Relaxed structures: Cd3In2GeO8

In Cd3In2GeO8, every Cd atom was replaced by Mg or Zn. Each began in the structure of Cd3In2GeO8, and the atoms and the lattice relaxed within its symmetry.

Cd3In2GeO8 (Cm), relaxed in PBEsol (VASP):
{"group": "Cm", "cell": {"a": 18.151, "b": 3.378, "c": 6.241, "beta": 96.66}, "sites": [["Cd", "2a", 0.1791, 0.5, 0.8891], ["Cd", "2a", 0.3273, 0.5, 0.5945], ["Cd", "2a", 0.3428, 0, 0.1119], ["Ge", "2a", 0.1739, 0, 0.3845], ["In", "2a", 0.0056, 0.5, 0.5167], ["In", "2a", 0.0228, 0, 0.0264], ["O", "2a", 0.0569, 0.5, 0.8452], ["O", "2a", 0.0713, 0, 0.404], ["O", "2a", 0.1535, 0, 0.0995], ["O", "2a", 0.1815, 0.5, 0.5207], ["O", "2a", 0.2783, 0, 0.3952], ["O", "2a", 0.2984, 0.5, 0.9219], ["O", "2a", 0.4454, 0.5, 0.6253], ["O", "2a", 0.4632, 0, 0.1652]]}

Mg3In2GeO8 (Cm), held on the lattice of Cd3In2GeO8, relaxed in PBEsol (VASP):
{"group": "Cm", "cell": {"a": 18.15, "b": 3.378, "c": 6.242, "beta": 96.66}, "sites": [["Ge", "2a", 0.1819, 0, 0.3855], ["In", "2a", 0.0014, 0, 0.9859], ["In", "2a", 0.0059, 0.5, 0.5016], ["Mg", "2a", 0.1792, 0.5, 0.9134], ["Mg", "2a", 0.3226, 0.5, 0.6145], ["Mg", "2a", 0.3227, 0, 0.1025], ["O", "2a", 0.062, 0.5, 0.8502], ["O", "2a", 0.0743, 0, 0.3721], ["O", "2a", 0.1856, 0, 0.0985], ["O", "2a", 0.1871, 0.5, 0.5346], ["O", "2a", 0.291, 0, 0.4326], ["O", "2a", 0.2976, 0.5, 0.9262], ["O", "2a", 0.442, 0.5, 0.633], ["O", "2a", 0.4467, 0, 0.1494]]}
